Computed properties of RuAgZnSn (F-43m)

RuAgZnSn was built from RuRhZnSn (F-43m) by replacing Rh by Ag.

The geometry is from r2SCAN (our DFT code, 500 eV cutoff) under symmetry constraints. Values from the hybrid HSE06 (our DFT code), PBEsol (our DFT code) and the machine-learned potential MACE-MPA-0 follow a separate relaxation.

Computing times, on virtual CPUs of a shared AMD EPYC server
Method | k-points | One run
r2SCAN (our DFT code) | 10×10×10 | 29 s on 1 CPU
r2SCAN (GPAW) | 10×10×10 | not given
PBEsol (our DFT code) | 10×10×10 | 24 s on 1 CPU
OFR2 (VASP) | 10×10×10 | not given
r2SCAN+SOC (our DFT code) | 10×10×10 | 51 s on 1 CPU
HSEsol (our DFT code) | 8×8×8 | 34 s on 4 CPUs
HSE06 (our DFT code) | 8×8×8 | 39 s on 4 CPUs
MACE-MPA-0 | n/a | under 1 s on 1 CPU
PBEsol+DMFT (w2dynamics) | 16×16×16 | not given
One run is the wall time to compute the 4-atom cell from scratch, at fixed geometry with those k-points, plus any analysis of its bands, orbitals and charges, which differs between methods. DMFT's k-points and times are for primitive cells, which can have fewer atoms, and one run covers its bands and all the iterations of its loop.

A machine-learned potential finds that this structure, once disturbed, distorts and gains at least 20 meV per atom. The Fermi velocity is from interpolated bands, which at times puts it 10 to 20% too low. HSE06 tends to make a metal's bands too wide and its moments too large, so a GGA is often nearer to measurement. The density of states is a broadened average over interpolated bands, and can be 20% or more from the value at the Fermi level itself.

Cubic, F-43m (No. 216), with a = 6.380 Å
Zn 4c (1/4, 1/4, 1/4)
Ru 4a (0, 0, 0)
Ag 4b (0, 0, 1/2)
Sn 4d (1/4, 1/4, 3/4)

At 0 K, r2SCAN finds no imaginary vibration at the zone centre. In r2SCAN it is unstable against its elements.

Property | r2SCAN | HSE06 | PBEsol | MACE-MPA-0
Formation energy (eV/atom) | 0.127 | 0.077 | 0.085 | 0.071
Volume per atom (Å³) | 16.23 | 16.25 | 15.96 | 16.42
Bulk modulus (GPa) | n/a | n/a | 147 | 115
Density of states at E_F (states/eV per atom) | 0.53 | 0.46 | 0.57 | n/a
Shear modulus (GPa) | n/a | n/a | 21 | 22
Highest phonon at Γ (cm⁻¹) | 169 | 168 | 172 | 159
Mean Fermi velocity (10⁵ m/s) | 6.2 | 7.1 | 5.8 | n/a

It has no band gap in r2SCAN. It has none in HSEsol or HSE06 either. Dynamical mean-field theory (PBEsol+DMFT in w2dynamics; U = 4.7 eV and J = 0.62 eV on Ru d) describes the paramagnet at 600 K. Such results depend on U and J. The paramagnet is a Fermi liquid. It has a mass enhancement of 1.2 and no large unscreened d moment.